Crystal record: Ca3Gd2In2Sb6 (Pbam)

The starting structure is that of Ca5In2Sb6 (Pbam), with the Ca on one of its sites replaced by Gd.

Method
VASP relaxed the atoms and the lattice in PBE+U, with PBE PAW potentials (Ca_pv, In_d, Sb, Gd), a 520 eV cutoff, Gaussian smearing of 0.1 eV, U = 6 eV on Gd f and 2×2×6 k-points along the computed cell's own vectors. The spins are collinear and spin–orbit coupling is left out, so no moment has an orbital part. An atom's moment is the part within a sphere round it, so the atoms' moments needn't add up to the cell's. In a test, a search of spin orders like the one below ended with antiparallel spins for three in four known antiferromagnets, and with parallel ones for seven in eight ferromagnets.

Computing times, on virtual CPUs of a shared Intel Xeon server
Method | k-points | Work | Runs | Total CPU time
PBE+U (VASP) | 2×2×6 | 1 cell of 26 atoms, relaxed | 9 | 49 h
A total includes any relaxation, mostly from another method's geometry, and further runs for band edges, spin states, other properties or references, whose cells and meshes can differ.

The PBE+U formation energy is against the pure elements, each relaxed by the same method, and has no fitted corrections. In a test on known compounds, such values lay typically 0.05 eV per atom from measured enthalpies, and over 0.18 in one case of ten. It doesn't show whether the crystal is stable against other compounds.

Structure
The crystal is orthorhombic (Pbam). Its 26-atom cell in extended XYZ format, in Å:
26
Lattice="11.869 0 0 0 15.1295 0 0 0 4.3924" pbc="T T T"
Ca 4.954 11.192 0
Ca 10.888 11.502 0
Ca 6.915 3.937 0
Ca 0.981 3.627 0
Ca 0 0 0
Ca 5.934 7.565 0
In 7.97 11.665 2.196
In 2.036 11.029 2.196
In 9.833 4.1 2.196
In 3.899 3.465 2.196
Sb 11.626 9.261 2.196
Sb 9.911 13.847 2.196
Sb 8.052 9.887 0
Sb 5.691 13.433 2.196
Sb 7.892 6.282 2.196
Sb 1.958 1.283 2.196
Sb 0.243 5.868 2.196
Sb 2.117 12.807 0
Sb 9.752 2.322 0
Sb 6.178 1.697 2.196
Sb 3.977 8.847 2.196
Sb 3.817 5.243 0
Gd 7.757 14.869 0
Gd 10.046 7.304 0
Gd 1.823 7.825 0
Gd 4.112 0.26 0

Spin moments in μB, in the same order of atoms:
PBE+U: 0.00 0.00 0.00 0.00 −0.01 0.01 0.00 0.00 0.00 0.00 0.03 −0.02 0.01 −0.03 0.02 −0.02 0.03 −0.01 −0.01 −0.03 0.02 0.01 6.94 −6.94 −6.94 6.94

Results
Property | Method and value
Net spin moment of the 26-atom cell | PBE+U gives 0.00 μB
Formation energy | PBE+U gives −0.760 eV/atom
Volume | PBE+U gives 30.34 Å³ per atom

In PBE+U the state given has antiparallel spins that cancel, and no gap or one of under 0.1 eV. Its spins started with sizes of 7 μB on Gd. The crystal was first relaxed from a start with parallel spins, and two other patterns of signs were then tried at that geometry. The lower lay 2 meV per atom of Gd below the first state, so it was relaxed in its turn and is the one given. The first had parallel spins, with a net moment of 28.30 μB for this cell. So small a difference leaves the true order open. The relaxation kept the symmetry of the atoms and their starting spins. Any distortions of under 0.02 Å were then averaged out.